Relaxed structures: CaAlAsO

In CaAlAsO, every Al atom was replaced by Ga or In. Each began in the structure of CaAlAsO, and the atoms and the lattice relaxed within its symmetry.

CaAlAsO (P63mc), relaxed in r2SCAN+D3(BJ)-ATM (our DFT code):
{"group": "P6_3mc", "cell": {"a": 3.883, "c": 11.219}, "sites": [["Al", "2a", 0, 0, 0.2192], ["As", "2b", "1/3", "2/3", 0.3026], ["Ca", "2b", "1/3", "2/3", 0.9991], ["O", "2a", 0, 0, 0.0633]]}

CaAlAsO (P63mc), relaxed in MS-PBEl (VASP):
{"group": "P6_3mc", "cell": {"a": 3.934, "c": 11.46}, "sites": [["Al", "2a", 0, 0, 0.2188], ["As", "2b", "1/3", "2/3", 0.301], ["Ca", "2b", "1/3", "2/3", 0.9994], ["O", "2a", 0, 0, 0.0649]]}

CaAlAsO (P63mc), relaxed in TPSSh (VASP):
{"group": "P6_3mc", "cell": {"a": 3.906, "c": 11.332}, "sites": [["Al", "2a", 0, 0, 0.2188], ["As", "2b", "1/3", "2/3", 0.3017], ["Ca", "2b", "1/3", "2/3", 0.9999], ["O", "2a", 0, 0, 0.0638]]}

CaAlAsO (P63mc), relaxed in LDA (CP2K):
{"group": "P6_3mc", "cell": {"a": 3.853, "c": 11.066}, "sites": [["Al", "2a", 0, 0, 0.2192], ["As", "2b", "1/3", "2/3", 0.3042], ["Ca", "2b", "1/3", "2/3", 0.9991], ["O", "2a", 0, 0, 0.0617]]}

CaGaAsO (P63mc), relaxed in r2SCAN+D3(BJ)-ATM (our DFT code):
{"group": "P6_3mc", "cell": {"a": 3.885, "c": 11.4}, "sites": [["As", "2b", "1/3", "2/3", 0.302], ["Ca", "2b", "1/3", "2/3", 0.0032], ["Ga", "2a", 0, 0, 0.2213], ["O", "2a", 0, 0, 0.0577]]}

CaGaAsO (P63mc), relaxed in MS-PBEl (VASP):
{"group": "P6_3mc", "cell": {"a": 3.938, "c": 11.618}, "sites": [["As", "2b", "1/3", "2/3", 0.3007], ["Ca", "2b", "1/3", "2/3", 0.0032], ["Ga", "2a", 0, 0, 0.2209], ["O", "2a", 0, 0, 0.0594]]}

CaGaAsO (P63mc), relaxed in LDA (CP2K):
{"group": "P6_3mc", "cell": {"a": 3.857, "c": 11.267}, "sites": [["As", "2b", "1/3", "2/3", 0.3039], ["Ca", "2b", "1/3", "2/3", 0.0032], ["Ga", "2a", 0, 0, 0.2215], ["O", "2a", 0, 0, 0.0556]]}

CaInAsO (P63mc), relaxed in PBEsol (our DFT code):
{"group": "P6_3mc", "cell": {"a": 4.023, "c": 11.916}, "sites": [["As", "2b", "1/3", "2/3", 0.315], ["Ca", "2b", "1/3", "2/3", 0], ["In", "2a", 0, 0, 0.2225], ["O", "2a", 0, 0, 0.0468]]}

CaInAsO (P63mc), relaxed in r2SCAN+D3(BJ)-ATM (our DFT code):
{"group": "P6_3mc", "cell": {"a": 4.035, "c": 11.927}, "sites": [["As", "2b", "1/3", "2/3", 0.3141], ["Ca", "2b", "1/3", "2/3", 0.999], ["In", "2a", 0, 0, 0.223], ["O", "2a", 0, 0, 0.0481]]}

CaInAsO (P63mc), relaxed in MS-PBEl (VASP):
{"group": "P6_3mc", "cell": {"a": 4.085, "c": 12.192}, "sites": [["As", "2b", "1/3", "2/3", 0.3116], ["Ca", "2b", "1/3", "2/3", 0.0001], ["In", "2a", 0, 0, 0.223], ["O", "2a", 0, 0, 0.0495]]}

CaInAsO (P63mc), relaxed in TPSSh (VASP):
{"group": "P6_3mc", "cell": {"a": 4.054, "c": 12.072}, "sites": [["As", "2b", "1/3", "2/3", 0.3133], ["Ca", "2b", "1/3", "2/3", 0.9998], ["In", "2a", 0, 0, 0.2228], ["O", "2a", 0, 0, 0.0483]]}

CaInAsO (P63mc), relaxed in HSE06 (VASP):
{"group": "P6_3mc", "cell": {"a": 4.047, "c": 12.083}, "sites": [["As", "2b", "1/3", "2/3", 0.3121], ["Ca", "2b", "1/3", "2/3", 0.9996], ["In", "2a", 0, 0, 0.2227], ["O", "2a", 0, 0, 0.0498]]}

CaInAsO (P63mc), relaxed in LDA (CP2K):
{"group": "P6_3mc", "cell": {"a": 3.995, "c": 11.781}, "sites": [["As", "2b", "1/3", "2/3", 0.3165], ["Ca", "2b", "1/3", "2/3", 0.9989], ["In", "2a", 0, 0, 0.2229], ["O", "2a", 0, 0, 0.0459]]}

CaGaAsO (P63mc), held on the lattice of CaAlAsO, relaxed in r2SCAN (our DFT code):
{"group": "P6_3mc", "cell": {"a": 3.897, "c": 11.28}, "sites": [["As", "2b", "1/3", "2/3", 0.3023], ["Ca", "2b", "1/3", "2/3", 0.0034], ["Ga", "2a", 0, 0, 0.2217], ["O", "2a", 0, 0, 0.0568]]}

CaGaAsO (P63mc), held on the lattice of CaAlAsO, relaxed in PBEsol (our DFT code):
{"group": "P6_3mc", "cell": {"a": 3.881, "c": 11.214}, "sites": [["As", "2b", "1/3", "2/3", 0.3038], ["Ca", "2b", "1/3", "2/3", 0.0041], ["Ga", "2a", 0, 0, 0.2215], ["O", "2a", 0, 0, 0.0549]]}

CaGaAsO (P63mc), held on the lattice of CaAlAsO, relaxed in r2SCAN+D3(BJ)-ATM (our DFT code):
{"group": "P6_3mc", "cell": {"a": 3.883, "c": 11.219}, "sites": [["As", "2b", "1/3", "2/3", 0.3029], ["Ca", "2b", "1/3", "2/3", 0.003], ["Ga", "2a", 0, 0, 0.2219], ["O", "2a", 0, 0, 0.0564]]}

CaGaAsO (P63mc), held on the lattice of CaAlAsO, relaxed in MS-PBEl (VASP):
{"group": "P6_3mc", "cell": {"a": 3.934, "c": 11.462}, "sites": [["As", "2b", "1/3", "2/3", 0.3016], ["Ca", "2b", "1/3", "2/3", 0.0032], ["Ga", "2a", 0, 0, 0.2212], ["O", "2a", 0, 0, 0.0582]]}

CaGaAsO (P63mc), held on the lattice of CaAlAsO, relaxed in HSE06 (VASP):
{"group": "P6_3mc", "cell": {"a": 3.898, "c": 11.353}, "sites": [["As", "2b", "1/3", "2/3", 0.302], ["Ca", "2b", "1/3", "2/3", 0.0031], ["Ga", "2a", 0, 0, 0.2215], ["O", "2a", 0, 0, 0.0576]]}

CaGaAsO (P63mc), held on the lattice of CaAlAsO, relaxed in LDA (CP2K):
{"group": "P6_3mc", "cell": {"a": 3.853, "c": 11.066}, "sites": [["As", "2b", "1/3", "2/3", 0.305], ["Ca", "2b", "1/3", "2/3", 0.003], ["Ga", "2a", 0, 0, 0.2222], ["O", "2a", 0, 0, 0.054]]}
